Relaxed structures: ZnInNO

One point defect at a time was put into ZnInNO: O vacancy; In-on-Zn antisite; In vacancy. The perfect cell has 32 atoms. Its lattice was held, and the atoms relaxed.

ZnInNO (Pca21), relaxed in r2SCAN+D3(BJ):
{"group": "Pca2_1", "cell": {"a": 5.854, "b": 6.8, "c": 5.441}, "sites": [["In", "4a", 0.0798, 0.6326, 0.0027], ["N", "4a", 0.0718, 0.6389, 0.6117], ["O", "4a", 0.0927, 0.1092, 0.6266], ["Zn", "4a", 0.0843, 0.1221, 0]]}

A neutral O vacancy in ZnInNO (Pca21), 32-atom cell, relaxed in r2SCAN:
31
Lattice="-5.8744 0 -5.4634 5.8744 0 -5.4634 0 -6.8179 -5.4634" pbc="T T T"
In -0.334 -4.582 -13.601
In -2.461 -4.295 -10.954
In 3.414 -4.302 -10.884
In 0.465 -2.508 -10.949
Zn 0.473 -5.962 -10.757
O -3.477 -6.059 -10.262
N -0.441 -4.326 -10.276
N 2.5 -2.456 -10.324
O -0.546 -0.745 -10.261
O 2.376 -6.07 -10.238
Zn -3.44 -5.955 -8.239
Zn 2.452 -5.975 -8.174
In -3.434 -2.51 -8.187
In 2.486 -2.513 -8.189
Zn -0.459 -0.728 -8.201
In -0.483 -4.258 -8.14
N -2.534 -4.353 -7.563
N 3.415 -4.355 -7.622
N -5.493 -2.543 -7.621
N 0.431 -2.385 -7.576
O 0.529 -6.071 -7.54
O -2.386 -0.755 -7.52
O 3.445 -0.712 -7.519
Zn 0.487 -5.979 -5.498
Zn -2.45 -0.836 -5.481
Zn 3.423 -0.83 -5.47
In 0.464 -2.51 -5.429
N -0.42 -4.359 -4.855
N 2.515 -2.46 -4.858
O -0.553 -0.741 -4.767
Zn -0.513 -0.878 -2.712

A neutral O vacancy in ZnInNO (Pca21), 32-atom cell, relaxed in PBEsol:
31
Lattice="-5.8617 0 -5.4607 5.8617 0 -5.4607 0 -6.7982 -5.4607" pbc="T T T"
In -0.333 -4.566 -13.587
In -2.457 -4.284 -10.949
In 3.409 -4.289 -10.88
In 0.465 -2.499 -10.944
Zn 0.472 -5.941 -10.791
N -0.439 -4.316 -10.276
N 2.495 -2.446 -10.316
O 2.367 -6.054 -10.235
O -3.475 -6.046 -10.249
O -0.547 -0.738 -10.248
Zn 2.443 -5.954 -8.176
Zn -3.436 -5.936 -8.23
In -3.426 -2.504 -8.182
In 2.482 -2.508 -8.185
Zn -0.458 -0.735 -8.196
In -0.481 -4.249 -8.144
N -2.528 -4.342 -7.556
N 3.409 -4.346 -7.615
N -5.482 -2.532 -7.615
N 0.431 -2.38 -7.57
O 0.53 -6.057 -7.53
O -2.378 -0.747 -7.513
O 3.441 -0.708 -7.512
Zn 0.484 -5.957 -5.494
Zn -2.445 -0.836 -5.479
Zn 3.415 -0.831 -5.468
In 0.464 -2.506 -5.427
N 2.511 -2.452 -4.852
N -0.419 -4.349 -4.84
O -0.552 -0.733 -4.768
Zn -0.509 -0.876 -2.718

A neutral O vacancy in ZnInNO (Pca21), 32-atom cell, relaxed in r2SCAN+D3(BJ):
31
Lattice="-5.8544 0 -5.4412 5.8544 0 -5.4412 0 -6.8005 -5.4412" pbc="T T T"
In -0.33 -4.567 -13.535
In -2.456 -4.29 -10.904
In 0.461 -2.497 -10.901
Zn 0.473 -5.947 -10.778
In 3.403 -4.293 -10.836
N 2.493 -2.447 -10.282
O 2.362 -6.056 -10.204
O -3.47 -6.047 -10.21
N -0.434 -4.321 -10.244
O -0.544 -0.739 -10.208
Zn 2.439 -5.962 -8.15
Zn -3.453 -5.942 -8.188
In 2.482 -2.507 -8.152
Zn -0.448 -0.723 -8.156
In -0.479 -4.256 -8.114
In -3.417 -2.501 -8.148
N 3.404 -4.349 -7.59
N -5.476 -2.531 -7.592
O 0.53 -6.059 -7.506
N -2.526 -4.345 -7.533
N 0.429 -2.385 -7.545
O -2.372 -0.747 -7.489
O 3.434 -0.707 -7.487
Zn 0.486 -5.965 -5.475
Zn -2.441 -0.83 -5.456
In 0.461 -2.504 -5.402
Zn 3.414 -0.827 -5.446
N -0.416 -4.351 -4.826
N 2.51 -2.454 -4.837
O -0.548 -0.731 -4.756
Zn -0.512 -0.869 -2.71

A neutral In-on-Zn antisite in ZnInNO (Pca21), 32-atom cell, relaxed in r2SCAN:
32
Lattice="-5.8744 0 -5.4634 5.8744 0 -5.4634 0 -6.8179 -5.4634" pbc="T T T"
In -0.481 -4.294 -13.591
O 0.548 -6.074 -12.988
Zn 0.503 -5.995 -10.94
In -2.442 -4.285 -10.921
In 3.372 -4.285 -10.915
In 0.48 -2.539 -10.919
O 2.397 -6.072 -10.258
N -0.411 -4.371 -10.339
N 2.508 -2.438 -10.307
O -3.4 -6.076 -10.191
O -0.596 -0.813 -10.192
Zn 2.481 -5.981 -8.247
In -0.487 -4.283 -8.223
In -3.414 -2.498 -8.18
In 2.462 -2.499 -8.181
Zn -3.408 -5.979 -8.135
Zn -0.511 -0.848 -8.135
O 0.545 -6.074 -7.586
N 3.342 -4.353 -7.581
N -2.507 -4.338 -7.576
N 0.425 -2.47 -7.577
N -5.453 -2.444 -7.578
O -2.404 -0.735 -7.497
O 3.492 -0.748 -7.492
In 0.512 -6.019 -5.472
In 0.479 -2.491 -5.454
Zn -2.405 -0.855 -5.477
Zn 3.386 -0.852 -5.476
N -0.467 -4.302 -4.806
N 2.505 -2.473 -4.841
O -0.535 -0.743 -4.786
Zn -0.519 -0.859 -2.776

A neutral In-on-Zn antisite in ZnInNO (Pca21), 32-atom cell, relaxed in PBEsol:
32
Lattice="-5.8617 0 -5.4607 5.8617 0 -5.4607 0 -6.7982 -5.4607" pbc="T T T"
In -0.479 -4.282 -13.585
O 0.549 -6.059 -12.977
Zn 0.501 -5.974 -10.936
In -2.437 -4.271 -10.917
In 3.365 -4.272 -10.912
In 0.48 -2.532 -10.915
O 2.39 -6.057 -10.25
N -0.411 -4.359 -10.331
N 2.503 -2.43 -10.3
O -3.391 -6.062 -10.182
O -0.599 -0.811 -10.183
Zn 2.477 -5.96 -8.244
In -0.486 -4.268 -8.219
In -3.407 -2.491 -8.177
In 2.457 -2.493 -8.178
Zn -3.402 -5.958 -8.133
Zn -0.508 -0.848 -8.133
O 0.547 -6.061 -7.587
N -2.502 -4.326 -7.571
N 3.336 -4.341 -7.575
N 0.425 -2.461 -7.571
N -5.44 -2.436 -7.572
O -2.396 -0.73 -7.492
O 3.486 -0.742 -7.488
In 0.511 -6 -5.473
In 0.478 -2.484 -5.453
Zn -2.4 -0.857 -5.478
Zn 3.378 -0.852 -5.478
N -0.467 -4.288 -4.8
N 2.5 -2.464 -4.836
O -0.537 -0.739 -4.782
Zn -0.518 -0.862 -2.777

A neutral In-on-Zn antisite in ZnInNO (Pca21), 32-atom cell, relaxed in r2SCAN+D3(BJ):
32
Lattice="-5.8544 0 -5.4412 5.8544 0 -5.4412 0 -6.8005 -5.4412" pbc="T T T"
In -0.478 -4.285 -13.532
O 0.548 -6.062 -12.937
Zn 0.503 -5.982 -10.899
In -2.435 -4.276 -10.874
In 3.359 -4.275 -10.868
In 0.477 -2.53 -10.872
N -0.407 -4.361 -10.301
N 2.501 -2.429 -10.266
O 2.388 -6.059 -10.217
O -3.387 -6.063 -10.147
O -0.597 -0.81 -10.148
Zn 2.471 -5.967 -8.215
In -0.483 -4.273 -8.189
Zn -3.396 -5.964 -8.102
In -3.401 -2.489 -8.144
In 2.455 -2.49 -8.145
Zn -0.511 -0.845 -8.102
O 0.545 -6.062 -7.558
N 3.328 -4.343 -7.552
N -2.499 -4.327 -7.546
N 0.422 -2.463 -7.547
N -5.436 -2.436 -7.548
O -2.396 -0.73 -7.466
O 3.482 -0.743 -7.461
In 0.512 -6.006 -5.45
Zn -2.395 -0.851 -5.456
Zn 3.375 -0.849 -5.455
In 0.475 -2.484 -5.43
N -0.464 -4.293 -4.786
N 2.498 -2.467 -4.822
O -0.534 -0.738 -4.768
Zn -0.518 -0.856 -2.767

A neutral In vacancy in ZnInNO (Pca21), 32-atom cell, spin-polarized, relaxed in r2SCAN:
31
Lattice="-5.8744 0 -5.4634 5.8744 0 -5.4634 0 -6.8179 -5.4634" pbc="T T T"
In -0.439 -4.265 -13.644
O 0.532 -6.046 -12.96
Zn 0.479 -6.036 -10.912
In -2.449 -4.402 -10.932
In 3.356 -4.251 -10.925
In 0.454 -2.486 -10.875
N -0.416 -4.339 -10.297
N 2.49 -2.441 -10.258
O -3.499 -6.086 -10.224
O 2.393 -6.041 -10.246
O -0.552 -0.721 -10.209
Zn -3.446 -5.986 -8.192
Zn 2.453 -5.98 -8.214
In -0.507 -4.363 -8.158
In -3.454 -2.484 -8.213
In 2.501 -2.498 -8.109
Zn -0.527 -0.791 -8.142
N 0.405 -2.468 -7.779
N 3.385 -4.363 -7.591
N -2.551 -4.332 -7.586
O 0.565 -6.08 -7.515
N -5.458 -2.436 -7.55
O -2.419 -0.752 -7.498
O 3.483 -0.723 -7.492
Zn 0.549 -6.054 -5.515
Zn 3.443 -0.757 -5.484
Zn -2.381 -0.875 -5.434
N -0.522 -4.602 -4.813
N 2.769 -2.469 -4.843
O -0.628 -0.598 -4.731
Zn -0.48 -0.855 -2.841

A neutral In vacancy in ZnInNO (Pca21), 32-atom cell, spin-polarized, relaxed in PBEsol:
31
Lattice="-5.8617 0 -5.4607 5.8617 0 -5.4607 0 -6.7982 -5.4607" pbc="T T T"
In -0.439 -4.253 -13.657
O 0.531 -6.035 -12.947
Zn 0.482 -6.018 -10.914
In -2.455 -4.374 -10.926
In 3.372 -4.247 -10.915
In 0.458 -2.484 -10.858
N -0.419 -4.342 -10.291
N 2.497 -2.437 -10.258
O -3.491 -6.073 -10.218
O 2.38 -6.032 -10.24
O -0.554 -0.706 -10.212
Zn -3.439 -5.967 -8.188
Zn 2.45 -5.962 -8.211
In -3.448 -2.482 -8.218
In -0.503 -4.339 -8.146
In 2.486 -2.495 -8.104
Zn -0.524 -0.8 -8.148
N 0.404 -2.459 -7.808
N 3.379 -4.354 -7.586
N -2.548 -4.325 -7.578
O 0.565 -6.066 -7.51
N -5.449 -2.428 -7.536
O -2.41 -0.749 -7.486
O 3.477 -0.721 -7.486
Zn 0.541 -6.016 -5.51
Zn 3.428 -0.777 -5.476
Zn -2.381 -0.868 -5.432
N -0.501 -4.566 -4.819
N 2.755 -2.464 -4.836
O -0.632 -0.58 -4.715
Zn -0.481 -0.853 -2.824

A neutral In vacancy in ZnInNO (Pca21), 32-atom cell, spin-polarized, relaxed in r2SCAN+D3(BJ):
31
Lattice="-5.8544 0 -5.4412 5.8544 0 -5.4412 0 -6.8005 -5.4412" pbc="T T T"
In -0.435 -4.252 -13.598
O 0.531 -6.029 -12.909
Zn 0.478 -6.02 -10.869
In -2.441 -4.396 -10.887
In 3.342 -4.232 -10.878
In 0.448 -2.479 -10.827
O -3.484 -6.079 -10.183
O 2.386 -6.023 -10.206
N -0.414 -4.33 -10.247
N 2.477 -2.432 -10.205
O -0.554 -0.716 -10.16
Zn -3.435 -5.97 -8.159
Zn 2.443 -5.965 -8.183
In -3.448 -2.475 -8.189
In -0.503 -4.35 -8.111
In 2.494 -2.489 -8.061
Zn -0.525 -0.789 -8.099
N 0.403 -2.46 -7.725
N 3.376 -4.355 -7.563
N -2.548 -4.316 -7.558
O 0.563 -6.071 -7.488
N -5.444 -2.428 -7.518
O -2.415 -0.751 -7.469
O 3.478 -0.715 -7.463
Zn 0.549 -6.044 -5.494
Zn 3.432 -0.751 -5.461
Zn -2.371 -0.878 -5.414
N -0.511 -4.579 -4.81
N 2.748 -2.463 -4.839
O -0.612 -0.618 -4.73
Zn -0.479 -0.853 -2.838
